Crystal record: SnFeH2 (Cmmm)

SnFeH2 was derived from TiFeH2 (P2/m) by replacing Ti by Sn.

How was it computed?
The geometry is from PBEsol (VASP, 520 eV cutoff) under symmetry constraints.

Computing times, on virtual CPUs of a shared server
Method | k-points | One run
PBEsol (VASP) | 8×14×8 | 2.4 min on 6 CPUs
One run is the wall time to compute the 8-atom cell from scratch, at fixed geometry with those k-points, plus any analysis of its bands, orbitals and charges, which differs between methods.

The cell's proportions changed by 23% as it relaxed. A machine-learned potential finds that this structure, once disturbed, distorts and gains at least 387 meV per atom. Relaxed with PBEsol (GPAW) in place of PBEsol (VASP), this cell has proportions that differ by 3%, so its geometry is uncertain. The density of states is a broadened average over interpolated bands, and can be 20% or more from the value at the Fermi level itself. Bulk SnFeH2 was computed with parallel spins. At its relaxed geometry under PBEsol, one antiparallel start ends within 15 meV per magnetic atom, so the true order is left open.

What does the calculation predict?
Formation energy (eV/atom): PBEsol gives 0.467
Spin moment per atom (μB): PBEsol gives 0.49
Volume per atom (Å³): PBEsol gives 10.01
Density of states at E_F (states/eV per atom): PBEsol gives 0.69

It has no band gap in PBEsol, and the states at the Fermi level are mainly Fe d. Local-orbital PBE in the program CP2K has no result, as it failed a test of convergence. The machine-learned potential MACE-MPA-0 has no result, as it relaxes the crystal to another structure.

What is known of its stability?
In PBEsol it is unstable against its elements.

Where are the atoms?
The crystal is orthorhombic (Cmmm). Its primitive cell in extended XYZ format, in Å:
8
Lattice="4.7992 0 -0.063 0 3.5149 0 -0.653 0 4.755" pbc="T T T"
H 0 0 0
H -0.327 0 2.377
H 2.4 1.757 -0.032
H 2.073 0 2.346
Sn 3.289 1.757 3.36
Sn 0.857 1.757 1.332
Fe 0.853 0 3.712
Fe 3.293 0 0.979